Relaxed structures: TaW3S2Se6

One point defect at a time was put into TaW3S2Se6: Se-on-S antisite; S-on-Se antisite (site 2 of 3); S interstitial. The perfect cell has 48 atoms. Its lattice was held, and the atoms relaxed.

A neutral Se-on-S antisite in TaW3S2Se6 (P-6m2), 48-atom cell, relaxed in r2SCAN+D3(BJ):
{"group": "P3m1", "cell": {"a": 6.601, "c": 25.753}, "sites": [["S", "1a", 0, 0, 0.1873], ["S", "3d", 0, 0.5, 0.1873], ["S", "3d", 0.5, 0.0001, 0.8117], ["Se", "1a", 0, 0, 0.3106], ["Se", "1a", 0, 0, 0.6895], ["Se", "1a", 0, 0, 0.8177], ["Se", "1c", "2/3", "1/3", 0.0674], ["Se", "1c", "2/3", "1/3", 0.4351], ["Se", "1c", "2/3", "1/3", 0.5642], ["Se", "1c", "2/3", "1/3", 0.9343], ["Se", "3d", 0.1666, 0.3333, 0.5642], ["Se", "3d", 0.1667, 0.3333, 0.4351], ["Se", "3d", 0.1667, 0.3334, 0.0671], ["Se", "3d", 0.167, 0.3339, 0.9347], ["Se", "3d", 0.5, 0, 0.3106], ["Se", "3d", 0.5003, 0.0006, 0.6881], ["Ta", "1a", 0, 0, 0.0008], ["Ta", "3d", 0.5007, 0.0013, 0.0009], ["W", "1a", 0, 0, 0.4996], ["W", "1c", "2/3", "1/3", 0.2457], ["W", "1c", "2/3", "1/3", 0.7532], ["W", "3d", 0, 0.5, 0.4996], ["W", "3d", 0.1667, 0.3333, 0.2457], ["W", "3d", 0.1685, 0.337, 0.7533]]}

A neutral Se-on-S antisite in TaW3S2Se6 (P-6m2), 48-atom cell, relaxed in rVV10:
{"group": "P3m1", "cell": {"a": 6.704, "c": 25.953}, "sites": [["S", "1a", 0, 0, 0.1869], ["S", "3d", 0, 0.5, 0.1869], ["S", "3d", 0.5001, 0.0001, 0.812], ["Se", "1a", 0, 0, 0.3114], ["Se", "1a", 0, 0, 0.6887], ["Se", "1a", 0, 0, 0.8185], ["Se", "1c", "2/3", "1/3", 0.0682], ["Se", "1c", "2/3", "1/3", 0.4343], ["Se", "1c", "2/3", "1/3", 0.5649], ["Se", "1c", "2/3", "1/3", 0.9336], ["Se", "3d", 0.1666, 0.3332, 0.565], ["Se", "3d", 0.1667, 0.3333, 0.068], ["Se", "3d", 0.1667, 0.3333, 0.4343], ["Se", "3d", 0.167, 0.334, 0.9339], ["Se", "3d", 0.5, 0, 0.3114], ["Se", "3d", 0.5003, 0.0007, 0.6872], ["Ta", "1a", 0, 0, 0.0009], ["Ta", "3d", 0.5005, 0.001, 0.001], ["W", "1a", 0, 0, 0.4996], ["W", "1c", "2/3", "1/3", 0.2456], ["W", "1c", "2/3", "1/3", 0.7533], ["W", "3d", 0, 0.5, 0.4996], ["W", "3d", 0.1667, 0.3333, 0.2456], ["W", "3d", 0.1686, 0.3372, 0.7533]]}

A neutral S-on-Se antisite (site 2 of 3) in TaW3S2Se6 (P-6m2), 48-atom cell, relaxed in r2SCAN+D3(BJ):
{"group": "P3m1", "cell": {"a": 6.601, "c": 25.753}, "sites": [["S", "1a", 0, 0, 0.1871], ["S", "1a", 0, 0, 0.6948], ["S", "1a", 0, 0, 0.8134], ["S", "3d", 0, 0.5, 0.1871], ["S", "3d", 0.0005, 0.5003, 0.8119], ["Se", "1a", 0, 0, 0.3105], ["Se", "1c", "2/3", "1/3", 0.0661], ["Se", "1c", "2/3", "1/3", 0.4359], ["Se", "1c", "2/3", "1/3", 0.565], ["Se", "1c", "2/3", "1/3", 0.9334], ["Se", "3d", 0.0001, 0.5, 0.6888], ["Se", "3d", 0.1664, 0.3329, 0.5651], ["Se", "3d", 0.1667, 0.3333, 0.0661], ["Se", "3d", 0.1667, 0.3334, 0.9334], ["Se", "3d", 0.1667, 0.3334, 0.4359], ["Se", "3d", 0.5, 0, 0.3105], ["Ta", "1a", 0, 0, 0.9997], ["Ta", "3d", 0.5001, 0.0001, 0.9997], ["W", "1a", 0, 0, 0.5004], ["W", "1c", "2/3", "1/3", 0.2455], ["W", "1c", "2/3", "1/3", 0.7538], ["W", "3d", 0.0002, 0.5001, 0.5005], ["W", "3d", 0.1648, 0.3296, 0.7537], ["W", "3d", 0.1667, 0.3333, 0.2455]]}

A neutral S-on-Se antisite (site 2 of 3) in TaW3S2Se6 (P-6m2), 48-atom cell, relaxed in rVV10:
{"group": "P3m1", "cell": {"a": 6.704, "c": 25.953}, "sites": [["S", "1a", 0, 0, 0.1867], ["S", "1a", 0, 0, 0.6944], ["S", "1a", 0, 0, 0.8138], ["S", "3d", 0, 0.5, 0.1867], ["S", "3d", 0.0006, 0.5003, 0.8123], ["Se", "1a", 0, 0, 0.3113], ["Se", "1c", "2/3", "1/3", 0.0668], ["Se", "1c", "2/3", "1/3", 0.4352], ["Se", "1c", "2/3", "1/3", 0.5658], ["Se", "1c", "2/3", "1/3", 0.9325], ["Se", "3d", 0.0001, 0.5, 0.688], ["Se", "3d", 0.1664, 0.3328, 0.5659], ["Se", "3d", 0.1667, 0.3333, 0.0668], ["Se", "3d", 0.1667, 0.3334, 0.9325], ["Se", "3d", 0.1667, 0.3335, 0.4351], ["Se", "3d", 0.5, 0, 0.3113], ["Ta", "1a", 0, 0, 0.9997], ["Ta", "3d", 0.5, 0.0001, 0.9997], ["W", "1a", 0, 0, 0.5004], ["W", "1c", "2/3", "1/3", 0.2455], ["W", "1c", "2/3", "1/3", 0.7538], ["W", "3d", 0.0002, 0.5001, 0.5005], ["W", "3d", 0.1647, 0.3294, 0.7537], ["W", "3d", "1/6", 0.3333, 0.2455]]}

A neutral S interstitial in TaW3S2Se6 (P-6m2), 48-atom cell, relaxed in r2SCAN+D3(BJ):
49
Lattice="3.3005 -5.7166 0 3.3005 5.7166 0 0 0 25.7527" pbc="T T T"
Ta 3.235 -1.864 0.181
Ta 1.587 0.991 0.181
Ta 4.883 0.991 0.181
Ta 3.235 3.851 0.18
Se 3.238 -3.774 1.874
Se 1.588 -0.916 1.876
Se 4.889 -0.916 1.877
Se 3.239 1.943 1.877
S 3.402 -1.971 4.711
S 1.752 0.887 4.711
S 5.053 0.887 4.711
S 3.402 3.745 4.711
W 3.404 -3.878 6.204
W 1.754 -1.02 6.204
W 5.055 -1.02 6.205
W 3.405 1.839 6.204
Se 3.407 -1.975 7.868
Se 1.757 0.884 7.866
Se 5.057 0.884 7.868
Se 3.407 3.742 7.868
Se 3.5 -3.94 10.778
Se 1.841 -1.067 10.779
Se 5.141 -1.076 10.789
Se 3.484 1.778 10.779
W 3.472 -2.047 12.427
W 5.147 0.855 12.428
W 3.514 3.674 12.428
W 1.843 0.828 12.452
Se 5.132 -1.071 14.003
Se 3.491 -3.934 14.124
Se 1.849 -1.084 14.107
Se 3.501 1.779 14.108
Se 2.696 4.168 16.393
Se 3.121 -1.768 18.214
Se 1.48 1.069 18.203
Se 4.758 1.067 18.214
S 3.115 3.936 18.516
W 3.12 -3.689 19.873
W 1.485 -0.822 19.914
W 4.752 -0.82 19.929
W 3.12 2.011 19.914
S 3.117 -1.8 21.401
S 1.461 1.08 21.395
S 4.784 1.086 21.401
S 3.124 3.931 21.422
Se 3.231 -3.769 24.239
Se 1.581 -0.911 24.236
Se 4.882 -0.911 24.236
Se 3.231 1.947 24.236

A neutral S interstitial in TaW3S2Se6 (P-6m2), 48-atom cell, relaxed in rVV10:
49
Lattice="3.3518 -5.8055 0 3.3518 5.8055 0 0 0 25.953" pbc="T T T"
Ta 3.296 -1.895 0.181
Ta 1.621 1.006 0.181
Ta 4.971 1.006 0.181
Ta 3.296 3.91 0.18
Se 3.299 -3.834 1.907
Se 1.623 -0.931 1.907
Se 4.975 -0.931 1.908
Se 3.299 1.972 1.907
S 3.446 -2.001 4.738
S 1.77 0.902 4.737
S 5.122 0.902 4.738
S 3.445 3.805 4.738
W 3.447 -3.937 6.25
W 1.771 -1.035 6.25
W 3.448 1.869 6.25
W 5.123 -1.034 6.251
Se 3.45 -2.004 7.946
Se 1.774 0.899 7.944
Se 5.126 0.899 7.946
Se 3.45 3.802 7.946
Se 3.535 -4.004 10.848
Se 1.848 -1.083 10.849
Se 3.514 1.803 10.85
Se 5.198 -1.093 10.865
W 3.496 -2.085 12.529
W 5.204 0.877 12.53
W 3.552 3.727 12.529
W 1.849 0.84 12.56
Se 5.184 -1.086 14.117
Se 1.854 -1.104 14.248
Se 3.534 1.809 14.25
Se 3.521 -3.996 14.265
Se 2.712 4.249 16.494
Se 3.194 -1.795 18.331
Se 1.529 1.085 18.319
Se 4.856 1.081 18.331
S 3.193 3.994 18.663
W 3.193 -3.747 20.023
W 1.534 -0.834 20.07
W 4.85 -0.833 20.085
W 3.193 2.038 20.07
S 3.19 -1.83 21.574
S 1.506 1.097 21.568
S 4.883 1.102 21.574
S 3.197 3.991 21.6
Se 3.293 -3.829 24.406
Se 1.617 -0.925 24.405
Se 4.968 -0.926 24.405
Se 3.292 1.976 24.404
